Relaxed structures: SrCu2O3

The amount of N in SrCu2O3 was varied, by putting it in place of one O atom (3-fold site) in cells of 36, 24 and 12 atoms. In each cell the atoms and the lattice relaxed.

N substituting for O (3-fold site) in SrCu2O3 (Cmmm), 5.56% N, relaxed in PBEsol (VASP):
36
Lattice="-3.9013 0 7.0256 5.8524 -5.735 0.0002 5.8524 5.735 0.0002" pbc="T T T"
O 5.852 -3.778 0.002
N 7.803 -2.013 0
Cu 1.951 -1.892 0
Cu 9.703 -1.881 0.002
O 1.951 -0.019 0
O 9.762 0.005 0.004
Cu 1.951 1.89 0
Cu 5.853 1.89 0.001
Cu 9.753 1.89 0
O 7.803 1.967 0
O 5.834 3.775 0.009
Sr 3.901 -0.004 1.749
Sr 0 -0.004 1.758
Sr 7.803 0.002 1.771
O 1.951 -3.774 3.512
Cu 3.902 -3.84 3.512
O 5.852 -3.778 3.513
O 3.903 -1.952 3.472
Cu 1.953 -1.886 3.505
Cu 5.852 -1.888 3.513
O -1.951 0.004 3.519
O 1.951 0.004 3.506
O 5.852 0.003 3.513
Cu 1.95 1.895 3.514
Cu 5.852 1.893 3.513
O 3.902 1.961 3.514
Cu 3.9 3.849 3.521
O 5.852 3.782 3.513
O 1.95 3.783 3.554
Sr 0 -0.004 5.268
Sr 3.901 0.002 5.255
Sr 7.804 -0.004 5.277
O 0.018 -1.96 7.017
Cu 2.002 -1.881 7.024
O 1.943 0.005 7.022
O 0.001 1.957 7.024

N substituting for O (3-fold site) in SrCu2O3 (Cmmm), 8.33% N, relaxed in PBEsol (VASP):
24
Lattice="1.9515 5.7257 3.5233 -1.9515 -5.7257 3.5233 7.8045 0.0005 0" pbc="T T T"
Sr 3.899 -0.016 1.77
Sr 7.807 0.012 1.753
O 3.904 -5.715 3.523
Cu 0.003 -3.832 3.523
O 1.93 -3.783 3.523
Cu 3.899 -3.824 3.523
O 5.875 -3.777 3.523
N 0.001 -1.996 3.523
Cu 1.899 -1.887 3.523
O 3.901 -1.942 3.523
Cu 5.906 -1.884 3.523
O 1.976 0.01 3.523
O 5.827 0.009 3.523
Cu 1.939 1.894 3.523
Cu 5.865 1.888 3.523
O 3.903 1.957 3.523
O 7.804 1.96 3.523
O 1.956 3.779 3.523
Cu 3.9 3.83 3.523
O 5.849 3.772 3.523
Cu 7.808 3.851 3.523
O 3.9 5.702 3.523
Sr 3.899 -0.016 5.276
Sr 7.807 0.012 5.294

N substituting for O (3-fold site) in SrCu2O3 (Cmmm), 16.7% N, relaxed in PBEsol (VASP):
12
Lattice="3.8698 0.0048 3.5383 -3.8698 -0.0048 3.5383 1.9278 -5.7519 0" pbc="T T T"
Sr 0 -0.004 1.753
O 3.873 -5.726 3.538
Cu 0.01 -3.861 3.538
O -1.92 -3.787 3.538
O 1.913 -3.773 3.538
Cu 3.855 -3.84 3.538
N 0 -2.026 3.538
O 3.863 -1.951 3.538
Cu -1.894 -1.899 3.538
Cu 1.889 -1.868 3.538
O -1.948 -0.02 3.538
Sr 0 -0.004 5.324
